Relaxed structures: VNiGe

Superlattices of VNiGe and HfNiGe were built with (10-10) interfaces. Each has n planes of V and then n of Hf, and n was varied. Each stands free: its atoms and lattice relaxed, so the two kinds of layer share one in-plane lattice. The two pure crystals are given unstrained, in the same structure.

VNiGe (P-6m2), relaxed in LDA (Quantum ESPRESSO):
{"group": "P-6m2", "cell": {"a": 3.958, "c": 2.685}, "sites": [["Ge", "1f", "2/3", "1/3", 0.5], ["Ni", "1d", "1/3", "2/3", 0.5], ["V", "1a", 0, 0, 0]]}

HfVNi2Ge2 (Pmm2), 1 + 1 superlattice, spin-polarized, unstable to distortion according to a learned potential, relaxed in PBEsol (GPAW):
{"group": "Pmm2", "cell": {"a": 2.938, "b": 4.05, "c": 7.004}, "sites": [["Ge", "1c", 0.5, 0, 0.6559], ["Ge", "1d", 0.5, 0.5, 0.1793], ["Hf", "1a", 0, 0, 0.9988], ["Ni", "1c", 0.5, 0, 0.3356], ["Ni", "1d", 0.5, 0.5, 0.8284], ["V", "1b", 0, 0.5, 0.5021]]}

HfVNi2Ge2 (Pmm2), 1 + 1 superlattice, spin-polarized, unstable to distortion according to a learned potential, relaxed in LDA (Quantum ESPRESSO):
{"group": "Pmm2", "cell": {"a": 2.905, "b": 4.003, "c": 6.93}, "sites": [["Ge", "1c", 0.5, 0, 0.6556], ["Ge", "1d", 0.5, 0.5, 0.1796], ["Hf", "1a", 0, 0, 0.9986], ["Ni", "1c", 0.5, 0, 0.3357], ["Ni", "1d", 0.5, 0.5, 0.8285], ["V", "1b", 0, 0.5, 0.502]]}

HfVNi2Ge2 (Pmm2), 2 + 2 superlattice, spin-polarized, unstable to distortion according to a learned potential, relaxed in r2SCAN (VASP):
{"group": "Pmm2", "cell": {"a": 3.031, "b": 4.053, "c": 13.948}, "sites": [["Ge", "1c", 0.5, 0, 0.3351], ["Ge", "1c", 0.5, 0, 0.8328], ["Ge", "1d", 0.5, 0.5, 0.0926], ["Ge", "1d", 0.5, 0.5, 0.575], ["Hf", "1a", 0, 0, 0.0027], ["Hf", "1b", 0, 0.5, 0.748], ["Ni", "1c", 0.5, 0, 0.1721], ["Ni", "1c", 0.5, 0, 0.6612], ["Ni", "1d", 0.5, 0.5, 0.412], ["Ni", "1d", 0.5, 0.5, 0.9207], ["V", "1a", 0, 0, 0.4978], ["V", "1b", 0, 0.5, 0.2498]]}

HfVNi2Ge2 (Pmm2), 2 + 2 superlattice, spin-polarized, unstable to distortion according to a learned potential, relaxed in PBEsol (GPAW):
{"group": "Pmm2", "cell": {"a": 2.935, "b": 4.059, "c": 13.974}, "sites": [["Ge", "1c", 0.5, 0, 0.3359], ["Ge", "1c", 0.5, 0, 0.8322], ["Ge", "1d", 0.5, 0.5, 0.0942], ["Ge", "1d", 0.5, 0.5, 0.5731], ["Hf", "1a", 0, 0, 0.0035], ["Hf", "1b", 0, 0.5, 0.7468], ["Ni", "1c", 0.5, 0, 0.1741], ["Ni", "1c", 0.5, 0, 0.6584], ["Ni", "1d", 0.5, 0.5, 0.4111], ["Ni", "1d", 0.5, 0.5, 0.921], ["V", "1a", 0, 0, 0.4974], ["V", "1b", 0, 0.5, 0.2523]]}

HfNiGe (P-6m2), unstable to distortion according to a learned potential, relaxed in PBEsol (GPAW):
{"group": "P-6m2", "cell": {"a": 4.062, "c": 3.168}, "sites": [["Ge", "1f", "2/3", "1/3", 0.5], ["Hf", "1a", 0, 0, 0], ["Ni", "1d", "1/3", "2/3", 0.5]]}

HfNiGe (P-6m2), unstable to distortion according to a learned potential, relaxed in LDA (Quantum ESPRESSO):
{"group": "P-6m2", "cell": {"a": 4.018, "c": 3.134}, "sites": [["Ge", "1f", "2/3", "1/3", 0.5], ["Hf", "1a", 0, 0, 0], ["Ni", "1d", "1/3", "2/3", 0.5]]}
